Relaxed structures: ZrTi2NiSi4

In ZrTi2NiSi4, every Ni atom was replaced by Co or Pd. Each began in the structure of ZrTi2NiSi4, and the atoms and the lattice relaxed within its symmetry.

ZrTi2NiSi4 (Pmm2), unstable to distortion according to a learned potential, relaxed in r2SCAN (VASP):
{"group": "Pmm2", "cell": {"a": 3.664, "b": 7.102, "c": 4.595}, "sites": [["Ni", "1d", 0.5, 0.5, 0.4924], ["Si", "2g", 0, 0.2805, 0.5146], ["Si", "2h", 0.5, 0.2668, 0.1302], ["Ti", "1b", 0, 0.5, 0.9795], ["Ti", "1c", 0.5, 0, 0.5736], ["Zr", "1a", 0, 0, 0.071]]}

ZrTi2NiSi4 (Pmm2), unstable to distortion according to a learned potential, relaxed in LDA (SIESTA):
{"group": "Pmm2", "cell": {"a": 3.629, "b": 7.096, "c": 4.417}, "sites": [["Ni", "1d", 0.5, 0.5, 0.4983], ["Si", "2g", 0, 0.2782, 0.5235], ["Si", "2h", 0.5, 0.2667, 0.1176], ["Ti", "1b", 0, 0.5, 0.9862], ["Ti", "1c", 0.5, 0, 0.5727], ["Zr", "1a", 0, 0, 0.0665]]}

ZrTi2CoSi4 (Pmm2), unstable to distortion according to a learned potential, relaxed in LDA (SIESTA):
{"group": "Pmm2", "cell": {"a": 3.655, "b": 6.827, "c": 4.565}, "sites": [["Co", "1d", 0.5, 0.5, 0.5011], ["Si", "2g", 0, 0.2847, 0.5114], ["Si", "2h", 0.5, 0.2696, 0.1292], ["Ti", "1b", 0, 0.5, 0.9789], ["Ti", "1c", 0.5, 0, 0.5775], ["Zr", "1a", 0, 0, 0.0675]]}

ZrTi2PdSi4 (Pmmm), unstable to distortion according to a learned potential, relaxed in r2SCAN (VASP):
{"group": "Pmmm", "cell": {"a": 3.809, "b": 4.298, "c": 7.422}, "sites": [["Pd", "1d", 0.5, 0, 0.5], ["Si", "2q", 0, 0, 0.262], ["Si", "2t", 0.5, 0.5, 0.2641], ["Ti", "1b", 0.5, 0, 0], ["Ti", "1g", 0, 0.5, 0.5], ["Zr", "1e", 0, 0.5, 0]]}

ZrTi2PdSi4 (Pmmm), unstable to distortion according to a learned potential, relaxed in LDA (SIESTA):
{"group": "Pmmm", "cell": {"a": 3.766, "b": 4.227, "c": 7.354}, "sites": [["Pd", "1d", 0.5, 0, 0.5], ["Si", "2q", 0, 0, 0.2617], ["Si", "2t", 0.5, 0.5, 0.2634], ["Ti", "1b", 0.5, 0, 0], ["Ti", "1g", 0, 0.5, 0.5], ["Zr", "1e", 0, 0.5, 0]]}
